Relaxed structures: PtAgCuAl

A uniaxial stress strained PtAgCuAl along [010]. Positive strain is tensile. Indices refer to the conventional cell of the ordered crystal (Pmmm). On the tetragonal axes of the simpler crystal in which Al and Cu aren't told apart, [010] is of the type <100>. The atoms and the rest of the lattice relaxed, so that the only stress is the imposed one.

PtAgCuAl (Pmmm), unstable to distortion according to a learned potential, relaxed in PBEsol (GPAW):
{"group": "Pmmm", "cell": {"a": 3.627, "b": 3.841, "c": 4.091}, "sites": [["Ag", "1d", 0.5, 0, 0.5], ["Al", "1a", 0, 0, 0], ["Cu", "1g", 0, 0.5, 0.5], ["Pt", "1f", 0.5, 0.5, 0]]}

PtAgCuAl (Pmmm), unstable to distortion according to a learned potential, relaxed in optB88-vdW (VASP):
{"group": "Pmmm", "cell": {"a": 3.623, "b": 3.889, "c": 4.206}, "sites": [["Ag", "1d", 0.5, 0, 0.5], ["Al", "1a", 0, 0, 0], ["Cu", "1g", 0, 0.5, 0.5], ["Pt", "1f", 0.5, 0.5, 0]]}

PtAgCuAl (Pmmm), -1.6% uniaxial strain along [010], relaxed in r2SCAN (VASP):
{"group": "Pmmm", "cell": {"a": 3.616, "b": 3.836, "c": 4.153}, "sites": [["Ag", "1d", 0.5, 0, 0.5], ["Al", "1a", 0, 0, 0], ["Cu", "1g", 0, 0.5, 0.5], ["Pt", "1f", 0.5, 0.5, 0]]}

PtAgCuAl (Pmmm), -1.6% uniaxial strain along [010], relaxed in PBEsol (GPAW):
{"group": "Pmmm", "cell": {"a": 3.677, "b": 3.779, "c": 4.096}, "sites": [["Ag", "1d", 0.5, 0, 0.5], ["Al", "1a", 0, 0, 0], ["Cu", "1g", 0, 0.5, 0.5], ["Pt", "1f", 0.5, 0.5, 0]]}

PtAgCuAl (Pmmm), -1.6% uniaxial strain along [010], relaxed in optB88-vdW (VASP):
{"group": "Pmmm", "cell": {"a": 3.674, "b": 3.827, "c": 4.211}, "sites": [["Ag", "1d", 0.5, 0, 0.5], ["Al", "1a", 0, 0, 0], ["Cu", "1g", 0, 0.5, 0.5], ["Pt", "1f", 0.5, 0.5, 0]]}

PtAgCuAl (Pmmm), -0.8% uniaxial strain along [010], relaxed in r2SCAN (VASP):
{"group": "Pmmm", "cell": {"a": 3.585, "b": 3.867, "c": 4.155}, "sites": [["Ag", "1d", 0.5, 0, 0.5], ["Al", "1a", 0, 0, 0], ["Cu", "1g", 0, 0.5, 0.5], ["Pt", "1f", 0.5, 0.5, 0]]}

PtAgCuAl (Pmmm), -0.8% uniaxial strain along [010], relaxed in PBEsol (GPAW):
{"group": "Pmmm", "cell": {"a": 3.652, "b": 3.81, "c": 4.093}, "sites": [["Ag", "1d", 0.5, 0, 0.5], ["Al", "1a", 0, 0, 0], ["Cu", "1g", 0, 0.5, 0.5], ["Pt", "1f", 0.5, 0.5, 0]]}

PtAgCuAl (Pmmm), -0.8% uniaxial strain along [010], relaxed in optB88-vdW (VASP):
{"group": "Pmmm", "cell": {"a": 3.648, "b": 3.858, "c": 4.209}, "sites": [["Ag", "1d", 0.5, 0, 0.5], ["Al", "1a", 0, 0, 0], ["Cu", "1g", 0, 0.5, 0.5], ["Pt", "1f", 0.5, 0.5, 0]]}

PtAgCuAl (Pmmm), +0.8% uniaxial strain along [010], relaxed in r2SCAN (VASP):
{"group": "Pmmm", "cell": {"a": 3.526, "b": 3.93, "c": 4.159}, "sites": [["Ag", "1d", 0.5, 0, 0.5], ["Al", "1a", 0, 0, 0], ["Cu", "1g", 0, 0.5, 0.5], ["Pt", "1f", 0.5, 0.5, 0]]}

PtAgCuAl (Pmmm), +0.8% uniaxial strain along [010], relaxed in PBEsol (GPAW):
{"group": "Pmmm", "cell": {"a": 3.598, "b": 3.872, "c": 4.091}, "sites": [["Ag", "1d", 0.5, 0, 0.5], ["Al", "1a", 0, 0, 0], ["Cu", "1g", 0, 0.5, 0.5], ["Pt", "1f", 0.5, 0.5, 0]]}

PtAgCuAl (Pmmm), +0.8% uniaxial strain along [010], relaxed in optB88-vdW (VASP):
{"group": "Pmmm", "cell": {"a": 3.597, "b": 3.92, "c": 4.204}, "sites": [["Ag", "1d", 0.5, 0, 0.5], ["Al", "1a", 0, 0, 0], ["Cu", "1g", 0, 0.5, 0.5], ["Pt", "1f", 0.5, 0.5, 0]]}

PtAgCuAl (Pmmm), +1.6% uniaxial strain along [010], relaxed in r2SCAN (VASP):
{"group": "Pmmm", "cell": {"a": 3.502, "b": 3.961, "c": 4.161}, "sites": [["Ag", "1d", 0.5, 0, 0.5], ["Al", "1a", 0, 0, 0], ["Cu", "1g", 0, 0.5, 0.5], ["Pt", "1f", 0.5, 0.5, 0]]}

PtAgCuAl (Pmmm), +1.6% uniaxial strain along [010], relaxed in PBEsol (GPAW):
{"group": "Pmmm", "cell": {"a": 3.569, "b": 3.902, "c": 4.094}, "sites": [["Ag", "1d", 0.5, 0, 0.5], ["Al", "1a", 0, 0, 0], ["Cu", "1g", 0, 0.5, 0.5], ["Pt", "1f", 0.5, 0.5, 0]]}

PtAgCuAl (Pmmm), +1.6% uniaxial strain along [010], relaxed in optB88-vdW (VASP):
{"group": "Pmmm", "cell": {"a": 3.571, "b": 3.951, "c": 4.204}, "sites": [["Ag", "1d", 0.5, 0, 0.5], ["Al", "1a", 0, 0, 0], ["Cu", "1g", 0, 0.5, 0.5], ["Pt", "1f", 0.5, 0.5, 0]]}

PtAgCuAl (Pmmm), +1.6% uniaxial strain along [010], other dimensions held, relaxed in r2SCAN (VASP):
{"group": "Pmmm", "cell": {"a": 3.554, "b": 3.961, "c": 4.158}, "sites": [["Ag", "1d", 0.5, 0, 0.5], ["Al", "1a", 0, 0, 0], ["Cu", "1g", 0, 0.5, 0.5], ["Pt", "1f", 0.5, 0.5, 0]]}

PtAgCuAl (Pmmm), +1.6% uniaxial strain along [010], other dimensions held, relaxed in PBEsol (GPAW):
{"group": "Pmmm", "cell": {"a": 3.627, "b": 3.902, "c": 4.091}, "sites": [["Ag", "1d", 0.5, 0, 0.5], ["Al", "1a", 0, 0, 0], ["Cu", "1g", 0, 0.5, 0.5], ["Pt", "1f", 0.5, 0.5, 0]]}

PtAgCuAl (Pmmm), +1.6% uniaxial strain along [010], other dimensions held, relaxed in optB88-vdW (VASP):
{"group": "Pmmm", "cell": {"a": 3.623, "b": 3.951, "c": 4.206}, "sites": [["Ag", "1d", 0.5, 0, 0.5], ["Al", "1a", 0, 0, 0], ["Cu", "1g", 0, 0.5, 0.5], ["Pt", "1f", 0.5, 0.5, 0]]}
